Relaxed structures: MoNi5

The amount of V in MoNi5 was varied, by putting it in place of one Mo atom in cells of 48 and 24 atoms. In each cell the atoms and the lattice relaxed.

V substituting for Mo in MoNi5 (F-43m), 12.5% V, relaxed in r2SCAN:
{"group": "F-43m", "cell": {"a": 12.929}, "sites": [["Mo", "4b", 0, 0, 0.5], ["Mo", "24g", 0.0002, 0.25, 0.75], ["Ni", "16e", 0.1252, 0.1252, 0.8748], ["Ni", "16e", 0.1253, 0.1253, 0.3747], ["Ni", "16e", 0.1875, 0.1875, 0.1875], ["Ni", "16e", 0.1876, 0.1876, 0.6876], ["Ni", "48h", 0.0622, 0.0622, 0.1869], ["Ni", "48h", 0.0624, 0.0624, 0.6877], ["V", "4a", 0, 0, 0]]}

V substituting for Mo in MoNi5 (F-43m), 12.5% V, relaxed in PBEsol:
{"group": "F-43m", "cell": {"a": 12.896}, "sites": [["Mo", "4b", 0, 0, 0.5], ["Mo", "24g", 0.0002, 0.25, 0.75], ["Ni", "16e", 0.1252, 0.1252, 0.8748], ["Ni", "16e", 0.1253, 0.1253, 0.3747], ["Ni", "16e", 0.1875, 0.1875, 0.1875], ["Ni", "16e", 0.1876, 0.1876, 0.6876], ["Ni", "48h", 0.0622, 0.0622, 0.187], ["Ni", "48h", 0.0624, 0.0624, 0.6877], ["V", "4a", 0, 0, 0]]}

V substituting for Mo in MoNi5 (F-43m), 12.5% V, relaxed in HSE06:
{"group": "F-43m", "cell": {"a": 12.897}, "sites": [["Mo", "4b", 0, 0, 0.5], ["Mo", "24g", 0.0003, 0.25, 0.75], ["Ni", "16e", 0.1252, 0.1252, 0.3748], ["Ni", "16e", 0.1255, 0.1255, 0.8745], ["Ni", "16e", 0.1873, 0.1873, 0.1873], ["Ni", "16e", 0.1875, 0.1875, 0.6875], ["Ni", "48h", 0.0622, 0.0622, 0.1868], ["Ni", "48h", 0.0625, 0.0625, 0.6876], ["V", "4a", 0, 0, 0]]}

V substituting for Mo in MoNi5 (F-43m), 25% V, relaxed in r2SCAN:
{"group": "P-43m", "cell": {"a": 6.459}, "sites": [["Mo", "3c", 0, 0.5, 0.5], ["Ni", "4e", 0.2509, 0.2509, 0.2509], ["Ni", "4e", 0.3749, 0.3749, 0.6251], ["Ni", "12i", 0.1242, 0.1242, 0.6259], ["V", "1a", 0, 0, 0]]}

V substituting for Mo in MoNi5 (F-43m), 25% V, relaxed in PBEsol:
{"group": "P-43m", "cell": {"a": 6.443}, "sites": [["Mo", "3c", 0, 0.5, 0.5], ["Ni", "4e", 0.2509, 0.2509, 0.2509], ["Ni", "4e", 0.3749, 0.3749, 0.6251], ["Ni", "12i", 0.1243, 0.1243, 0.6258], ["V", "1a", 0, 0, 0]]}

V substituting for Mo in MoNi5 (F-43m), 25% V, relaxed in HSE06:
{"group": "P-43m", "cell": {"a": 6.443}, "sites": [["Mo", "3c", 0, 0.5, 0.5], ["Ni", "4e", 0.2514, 0.2514, 0.2514], ["Ni", "4e", 0.3747, 0.3747, 0.6253], ["Ni", "12i", 0.1244, 0.1244, 0.6262], ["V", "1a", 0, 0, 0]]}
